Relaxed structures: GeSiO4

In GeSiO4, one Si atom in 4 was replaced by Al or In. All runs used one cell of 24 atoms, in which the atoms and the lattice relaxed.

In substituting for Si in GeSiO4 (Cmmm), 1 in 4, relaxed in PBEsol (GPAW):
{"group": "Immm", "cell": {"a": 6.219, "b": 6.301, "c": 11.454}, "sites": [["Ge", "4j", 0, 0.5, 0.125], ["Ge", "4j", 0, 0.5, 0.3711], ["In", "2a", 0, 0, 0], ["O", "4g", 0, 0.3171, 0], ["O", "4h", 0, 0.3042, 0.5], ["O", "8l", 0, 0.2968, 0.248], ["O", "8m", 0.1827, 0, 0.3784], ["O", "8m", 0.1996, 0, 0.1481], ["Si", "2c", 0, 0, 0.5], ["Si", "4i", 0, 0, 0.2568]]}
